Relaxed structures: TaSe2

In TaSe2, one Se atom in 16 was replaced by N, Sb or I. All runs used one cell of 24 atoms, in which the atoms and the lattice relaxed.

N substituting for Se in TaSe2 (P63/mmc), 1 in 16, relaxed in r2SCAN+D3(BJ):
{"group": "P3m1", "cell": {"a": 6.843, "c": 12.99}, "sites": [["N", "1a", 0, 0, 0.6762], ["Se", "1a", 0, 0, 0.8904], ["Se", "1c", "2/3", "1/3", 0.126], ["Se", "1c", "2/3", "1/3", 0.3735], ["Se", "3d", 0.0012, 0.5006, 0.6167], ["Se", "3d", 0.0036, 0.5018, 0.8707], ["Se", "3d", 0.165, 0.3301, 0.3798], ["Se", "3d", 0.1654, 0.3308, 0.1201], ["Ta", "1a", 0, 0, 0.2496], ["Ta", "1c", "2/3", "1/3", 0.7459], ["Ta", "3d", 0.014, 0.507, 0.2499], ["Ta", "3d", 0.1542, 0.3084, 0.7422]]}

N substituting for Se in TaSe2 (P63/mmc), 1 in 16, relaxed in rVV10:
{"group": "P3m1", "cell": {"a": 6.933, "c": 13.089}, "sites": [["N", "1a", 0, 0, 0.6772], ["Se", "1a", 0, 0, 0.8923], ["Se", "1c", "2/3", "1/3", 0.1203], ["Se", "1c", "2/3", "1/3", 0.3785], ["Se", "3d", 0.0006, 0.5003, 0.6151], ["Se", "3d", 0.004, 0.502, 0.8724], ["Se", "3d", 0.1662, 0.3324, 0.3803], ["Se", "3d", 0.1665, 0.3329, 0.1193], ["Ta", "1a", 0, 0, 0.2497], ["Ta", "1c", "2/3", "1/3", 0.7464], ["Ta", "3d", 0.0028, 0.5014, 0.2496], ["Ta", "3d", 0.1547, 0.3094, 0.7417]]}

Sb substituting for Se in TaSe2 (P63/mmc), 1 in 16, relaxed in r2SCAN+D3(BJ):
{"group": "P3m1", "cell": {"a": 6.878, "c": 13.153}, "sites": [["Sb", "1a", 0, 0, 0.5938], ["Se", "1a", 0, 0, 0.8851], ["Se", "1c", "2/3", "1/3", 0.1173], ["Se", "1c", "2/3", "1/3", 0.3798], ["Se", "3d", 0.0003, 0.5002, 0.6281], ["Se", "3d", 0.0039, 0.502, 0.8793], ["Se", "3d", 0.1676, 0.3352, 0.3726], ["Se", "3d", 0.1679, 0.3358, 0.1234], ["Ta", "1a", 0, 0, 0.2475], ["Ta", "1c", "2/3", "1/3", 0.753], ["Ta", "3d", 0.1604, 0.3208, 0.7561], ["Ta", "3d", 0.5066, 0.0133, 0.2484]]}

Sb substituting for Se in TaSe2 (P63/mmc), 1 in 16, relaxed in rVV10:
{"group": "P3m1", "cell": {"a": 6.969, "c": 13.286}, "sites": [["Sb", "1a", 0, 0, 0.5921], ["Se", "1a", 0, 0, 0.8874], ["Se", "1c", "2/3", "1/3", 0.1168], ["Se", "1c", "2/3", "1/3", 0.3791], ["Se", "3d", 0.0002, 0.5001, 0.6273], ["Se", "3d", 0.0037, 0.5019, 0.8812], ["Se", "3d", 0.1673, 0.3347, 0.3737], ["Se", "3d", 0.1676, 0.3352, 0.1209], ["Ta", "1a", 0, 0, 0.2469], ["Ta", "1c", "2/3", "1/3", 0.7534], ["Ta", "3d", 0.1605, 0.321, 0.7571], ["Ta", "3d", 0.5047, 0.0093, 0.2478]]}

Sb substituting for Se in TaSe2 (P63/mmc), 1 in 16, relaxed in HSE06+D3(BJ):
{"group": "P3m1", "cell": {"a": 6.744, "c": 12.634}, "sites": [["Sb", "1a", 0, 0, 0.5834], ["Se", "1a", 0, 0, 0.8918], ["Se", "1c", "2/3", "1/3", 0.1111], ["Se", "1c", "2/3", "1/3", 0.3868], ["Se", "3d", 0.0005, 0.5003, 0.6219], ["Se", "3d", 0.0051, 0.5025, 0.8852], ["Se", "3d", 0.1676, 0.3352, 0.3779], ["Se", "3d", 0.1684, 0.3368, 0.1184], ["Ta", "1a", 0, 0, 0.2468], ["Ta", "1c", "2/3", "1/3", 0.7531], ["Ta", "3d", 0.16, 0.32, 0.7569], ["Ta", "3d", 0.5079, 0.0157, 0.2489]]}

I substituting for Se in TaSe2 (P63/mmc), 1 in 16, relaxed in r2SCAN+D3(BJ):
{"group": "P3m1", "cell": {"a": 6.927, "c": 13.109}, "sites": [["I", "1a", 0, 0, 0.6107], ["Se", "1a", 0, 0, 0.8683], ["Se", "1c", "2/3", "1/3", 0.1167], ["Se", "1c", "2/3", "1/3", 0.3793], ["Se", "3d", 0.1678, 0.3357, 0.1234], ["Se", "3d", 0.1682, 0.3365, 0.3719], ["Se", "3d", 0.5016, 0.0032, 0.8832], ["Se", "3d", 0.5017, 0.0034, 0.6262], ["Ta", "1a", 0, 0, 0.2478], ["Ta", "1c", "2/3", "1/3", 0.7556], ["Ta", "3d", 0.1791, 0.3583, 0.7549], ["Ta", "3d", 0.5074, 0.0148, 0.2477]]}

I substituting for Se in TaSe2 (P63/mmc), 1 in 16, relaxed in rVV10:
{"group": "P3m1", "cell": {"a": 7.022, "c": 13.209}, "sites": [["I", "1a", 0, 0, 0.6097], ["Se", "1a", 0, 0, 0.8692], ["Se", "1c", "2/3", "1/3", 0.1192], ["Se", "1c", "2/3", "1/3", 0.3766], ["Se", "3d", 0.1667, 0.3334, 0.1202], ["Se", "3d", 0.1674, 0.3348, 0.3751], ["Se", "3d", 0.5017, 0.0034, 0.6243], ["Se", "3d", 0.5018, 0.0036, 0.885], ["Ta", "1a", 0, 0, 0.2479], ["Ta", "1c", "2/3", "1/3", 0.7555], ["Ta", "3d", 0.1797, 0.3595, 0.755], ["Ta", "3d", 0.5013, 0.0025, 0.2476]]}

I substituting for Se in TaSe2 (P63/mmc), 1 in 16, relaxed in HSE06+D3(BJ):
{"group": "P3m1", "cell": {"a": 6.818, "c": 12.573}, "sites": [["I", "1a", 0, 0, 0.6071], ["Se", "1a", 0, 0, 0.8741], ["Se", "1c", "2/3", "1/3", 0.1106], ["Se", "1c", "2/3", "1/3", 0.3861], ["Se", "3d", 0.1683, 0.3366, 0.1186], ["Se", "3d", 0.1687, 0.3375, 0.3772], ["Se", "3d", 0.5015, 0.0029, 0.6197], ["Se", "3d", 0.502, 0.004, 0.8882], ["Ta", "1a", 0, 0, 0.2479], ["Ta", "1c", "2/3", "1/3", 0.7547], ["Ta", "3d", 0.1787, 0.3574, 0.7547], ["Ta", "3d", 0.5082, 0.0164, 0.248]]}
